Relaxed structures: SrMgGe

Films of SrMgGe with (001) faces were cut to different thicknesses. Each has the bulk's composition, and bare surfaces. The in-plane lattice was held at the bulk's, and all atoms relaxed.

SrMgGe (Pnma), relaxed in HSE06:
{"group": "Pnma", "cell": {"a": 7.847, "b": 4.617, "c": 8.562}, "sites": [["Ge", "4c", 0.2196, 0.75, 0.6094], ["Mg", "4c", 0.1426, 0.25, 0.4363], ["Sr", "4c", 0.0152, 0.25, 0.816]]}

SrMgGe (Pnma), relaxed in r2SCAN+D3(BJ):
{"group": "Pnma", "cell": {"a": 7.793, "b": 4.588, "c": 8.462}, "sites": [["Ge", "4c", 0.2192, 0.75, 0.6086], ["Mg", "4c", 0.1426, 0.25, 0.4354], ["Sr", "4c", 0.0146, 0.25, 0.8161]]}

The (001) surface of SrMgGe (Pnma), 4.2 Å film, relaxed in HSE06:
6
Lattice="7.847 0 0 0 4.6165 0 0 0 16.1153" pbc="T T F"
Sr 4.279 3.462 6.517
Mg 0.819 1.154 7.562
Ge 5.971 1.154 7.655
Ge 1.876 3.462 8.46
Mg 7.028 3.462 8.554
Sr 3.568 1.154 9.598

The (001) surface of SrMgGe (Pnma), 4.2 Å film, relaxed in PBEsol:
6
Lattice="7.7644 0 0 0 4.5903 0 0 0 16.1153" pbc="T T F"
Sr 4.225 3.443 6.527
Mg 0.822 1.148 7.534
Ge 5.896 1.148 7.648
Ge 1.868 3.443 8.468
Mg 6.942 3.443 8.581
Sr 3.539 1.148 9.588

The (001) surface of SrMgGe (Pnma), 4.2 Å film, relaxed in r2SCAN:
6
Lattice="7.8408 0 0 0 4.6081 0 0 0 16.1153" pbc="T T F"
Sr 4.293 3.456 6.519
Mg 0.809 1.152 7.548
Ge 5.966 1.152 7.686
Ge 1.875 3.456 8.429
Mg 7.032 3.456 8.567
Sr 3.548 1.152 9.596

The (001) surface of SrMgGe (Pnma), 4.2 Å film, relaxed in r2SCAN+D3(BJ):
6
Lattice="7.7932 0 0 0 4.5879 0 0 0 16.1153" pbc="T T F"
Sr 4.251 3.441 6.509
Mg 0.812 1.147 7.55
Ge 5.927 1.147 7.668
Ge 1.866 3.441 8.448
Mg 6.981 3.441 8.565
Sr 3.542 1.147 9.606

The (001) surface of SrMgGe (Pnma), 8.5 Å film, relaxed in HSE06:
12
Lattice="7.847 0 0 0 4.6165 0 0 0 20.3488" pbc="T T F"
Sr 4.093 3.462 6.393
Ge 6.018 1.154 7.219
Mg 0.872 1.154 7.465
Mg 6.841 3.462 8.347
Ge 1.781 3.462 8.703
Sr 3.936 1.154 9.597
Sr 0.012 1.154 10.752
Ge 5.705 3.462 11.646
Mg 2.917 3.462 12.001
Mg 4.795 1.154 12.884
Ge 2.094 1.154 13.13
Sr 0.17 3.462 13.955

The (001) surface of SrMgGe (Pnma), 8.5 Å film, relaxed in PBEsol:
12
Lattice="7.7644 0 0 0 4.5903 0 0 0 20.3488" pbc="T T F"
Sr 4.037 3.443 6.445
Ge 5.961 1.148 7.256
Mg 0.881 1.148 7.505
Mg 6.724 3.443 8.481
Ge 1.773 3.443 8.802
Sr 3.918 1.148 9.595
Sr 0.036 1.148 10.754
Ge 5.655 3.443 11.546
Mg 2.842 3.443 11.868
Mg 4.763 1.148 12.844
Ge 2.079 1.148 13.093
Sr 0.154 3.443 13.904

The (001) surface of SrMgGe (Pnma), 8.5 Å film, relaxed in r2SCAN:
12
Lattice="7.8408 0 0 0 4.6081 0 0 0 20.3488" pbc="T T F"
Sr 4.083 3.456 6.388
Ge 6.004 1.152 7.234
Mg 0.873 1.152 7.451
Mg 6.861 3.456 8.298
Ge 1.779 3.456 8.679
Sr 3.922 1.152 9.605
Sr 0.001 1.152 10.744
Ge 5.699 3.456 11.67
Mg 2.94 3.456 12.051
Mg 4.794 1.152 12.898
Ge 2.084 1.152 13.114
Sr 0.163 3.456 13.961

The (001) surface of SrMgGe (Pnma), 8.5 Å film, relaxed in r2SCAN+D3(BJ):
12
Lattice="7.7932 0 0 0 4.5879 0 0 0 20.3488" pbc="T T F"
Sr 4.056 3.441 6.402
Ge 5.976 1.147 7.245
Mg 0.871 1.147 7.481
Mg 6.795 3.441 8.365
Ge 1.77 3.441 8.725
Sr 3.912 1.147 9.602
Sr 0.015 1.147 10.747
Ge 5.666 3.441 11.623
Mg 2.899 3.441 11.984
Mg 4.768 1.147 12.868
Ge 2.079 1.147 13.104
Sr 0.159 3.441 13.947

The (001) surface of SrMgGe (Pnma), 12.7 Å film, relaxed in HSE06:
18
Lattice="7.847 0 0 0 4.6165 0 0 0 24.5822" pbc="T T F"
Sr 4.121 3.462 6.345
Ge 6.051 1.154 7.149
Mg 0.873 1.154 7.466
Mg 6.799 3.462 8.396
Ge 1.782 3.462 8.741
Sr 4.013 1.154 9.541
Sr 0.064 1.154 10.703
Ge 5.666 3.462 11.419
Mg 2.838 3.462 11.75
Mg 5.009 1.154 12.832
Ge 2.181 1.154 13.163
Sr 7.783 3.462 13.879
Sr 3.834 3.462 15.041
Ge 6.065 1.154 15.842
Mg 1.048 1.154 16.186
Mg 6.974 3.462 17.117
Ge 1.796 3.462 17.433
Sr 3.726 1.154 18.237

The (001) surface of SrMgGe (Pnma), 12.7 Å film, relaxed in PBEsol:
18
Lattice="7.7644 0 0 0 4.5903 0 0 0 24.5822" pbc="T T F"
Sr 4.036 3.443 6.418
Ge 5.969 1.148 7.209
Mg 0.876 1.148 7.499
Mg 6.702 3.443 8.48
Ge 1.765 3.443 8.825
Sr 3.969 1.148 9.577
Sr 0.073 1.148 10.723
Ge 5.611 3.443 11.405
Mg 2.788 3.443 11.736
Mg 4.976 1.148 12.846
Ge 2.153 1.148 13.177
Sr 7.692 3.443 13.859
Sr 3.795 3.443 15.005
Ge 5.999 1.148 15.757
Mg 1.062 1.148 16.102
Mg 6.888 3.443 17.083
Ge 1.795 3.443 17.373
Sr 3.729 1.148 18.164

The (001) surface of SrMgGe (Pnma), 12.7 Å film, relaxed in r2SCAN:
18
Lattice="7.8408 0 0 0 4.6081 0 0 0 24.5822" pbc="T T F"
Sr 4.113 3.456 6.34
Ge 6.045 1.152 7.16
Mg 0.879 1.152 7.457
Mg 6.816 3.456 8.369
Ge 1.783 3.456 8.732
Sr 4.007 1.152 9.536
Sr 0.062 1.152 10.699
Ge 5.661 3.456 11.427
Mg 2.848 3.456 11.762
Mg 4.993 1.152 12.82
Ge 2.18 1.152 13.155
Sr 7.778 3.456 13.883
Sr 3.834 3.456 15.047
Ge 6.058 1.152 15.85
Mg 1.025 1.152 16.214
Mg 6.962 3.456 17.125
Ge 1.796 3.456 17.422
Sr 3.728 1.152 18.242

The (001) surface of SrMgGe (Pnma), 12.7 Å film, relaxed in r2SCAN+D3(BJ):
18
Lattice="7.7932 0 0 0 4.5879 0 0 0 24.5822" pbc="T T F"
Sr 4.077 3.441 6.376
Ge 6.006 1.147 7.197
Mg 0.873 1.147 7.496
Mg 6.756 3.441 8.427
Ge 1.767 3.441 8.781
Sr 3.982 1.147 9.564
Sr 0.064 1.147 10.718
Ge 5.625 3.441 11.427
Mg 2.821 3.441 11.753
Mg 4.972 1.147 12.83
Ge 2.168 1.147 13.155
Sr 7.729 3.441 13.864
Sr 3.811 3.441 15.018
Ge 6.026 1.147 15.801
Mg 1.037 1.147 16.155
Mg 6.92 3.441 17.086
Ge 1.788 3.441 17.385
Sr 3.716 1.147 18.207

The (001) surface of SrMgGe (Pnma), 16.9 Å film, relaxed in HSE06:
24
Lattice="7.847 0 0 0 4.6165 0 0 0 28.8157" pbc="T T F"
Sr 4.114 3.462 6.316
Ge 6.047 1.154 7.115
Mg 0.863 1.154 7.447
Mg 6.78 3.462 8.383
Ge 1.769 3.462 8.731
Sr 4.016 1.154 9.511
Sr 0.059 1.154 10.675
Ge 5.653 3.462 11.361
Mg 2.833 3.462 11.715
Mg 5.029 1.154 12.804
Ge 2.183 1.154 13.152
Sr 7.734 3.462 13.843
Sr 3.811 3.462 14.973
Ge 6.107 1.154 15.664
Mg 1.106 1.154 16.012
Mg 6.756 3.462 17.101
Ge 1.73 3.462 17.455
Sr 3.983 1.154 18.14
Sr 0.093 1.154 19.305
Ge 5.693 3.462 20.084
Mg 2.857 3.462 20.432
Mg 4.787 1.154 21.369
Ge 2.123 1.154 21.7
Sr 0.19 3.462 22.5

The (001) surface of SrMgGe (Pnma), 16.9 Å film, relaxed in PBEsol:
24
Lattice="7.7644 0 0 0 4.5903 0 0 0 28.8157" pbc="T T F"
Sr 4.034 3.443 6.416
Ge 5.971 1.148 7.196
Mg 0.874 1.148 7.505
Mg 6.695 3.443 8.48
Ge 1.76 3.443 8.834
Sr 3.978 1.148 9.568
Sr 0.072 1.148 10.719
Ge 5.606 3.443 11.378
Mg 2.788 3.443 11.725
Mg 4.994 1.148 12.831
Ge 2.159 1.148 13.182
Sr 7.656 3.443 13.851
Sr 3.774 3.443 14.965
Ge 6.041 1.148 15.634
Mg 1.112 1.148 15.985
Mg 6.67 3.443 17.09
Ge 1.724 3.443 17.437
Sr 3.954 1.148 18.097
Sr 0.095 1.148 19.248
Ge 5.642 3.443 19.982
Mg 2.813 3.443 20.335
Mg 4.757 1.148 21.31
Ge 2.089 1.148 21.62
Sr 0.152 3.443 22.4

The (001) surface of SrMgGe (Pnma), 16.9 Å film, relaxed in r2SCAN:
24
Lattice="7.8408 0 0 0 4.6081 0 0 0 28.8157" pbc="T T F"
Sr 4.104 3.456 6.313
Ge 6.04 1.152 7.127
Mg 0.867 1.152 7.439
Mg 6.795 3.456 8.359
Ge 1.768 3.456 8.724
Sr 4.009 1.152 9.507
Sr 0.057 1.152 10.671
Ge 5.645 3.456 11.367
Mg 2.84 3.456 11.725
Mg 5.013 1.152 12.798
Ge 2.18 1.152 13.147
Sr 7.727 3.456 13.836
Sr 3.807 3.456 14.98
Ge 6.101 1.152 15.669
Mg 1.093 1.152 16.018
Mg 6.76 3.456 17.09
Ge 1.725 3.456 17.448
Sr 3.977 1.152 18.145
Sr 0.089 1.152 19.308
Ge 5.688 3.456 20.091
Mg 2.875 3.456 20.457
Mg 4.787 1.152 21.376
Ge 2.119 1.152 21.689
Sr 0.183 3.456 22.503

The (001) surface of SrMgGe (Pnma), 16.9 Å film, relaxed in r2SCAN+D3(BJ):
24
Lattice="7.7932 0 0 0 4.5879 0 0 0 28.8157" pbc="T T F"
Sr 4.069 3.441 6.371
Ge 6.001 1.147 7.188
Mg 0.864 1.147 7.499
Mg 6.738 3.441 8.438
Ge 1.755 3.441 8.795
Sr 3.985 1.147 9.558
Sr 0.061 1.147 10.712
Ge 5.615 3.441 11.394
Mg 2.816 3.441 11.738
Mg 4.995 1.147 12.825
Ge 2.173 1.147 13.164
Sr 7.687 3.441 13.846
Sr 3.79 3.441 14.97
Ge 6.07 1.147 15.652
Mg 1.099 1.147 15.991
Mg 6.713 3.441 17.077
Ge 1.718 3.441 17.422
Sr 3.958 1.147 18.104
Sr 0.088 1.147 19.258
Ge 5.651 3.441 20.021
Mg 2.842 3.441 20.378
Mg 4.761 1.147 21.317
Ge 2.105 1.147 21.628
Sr 0.172 3.441 22.445
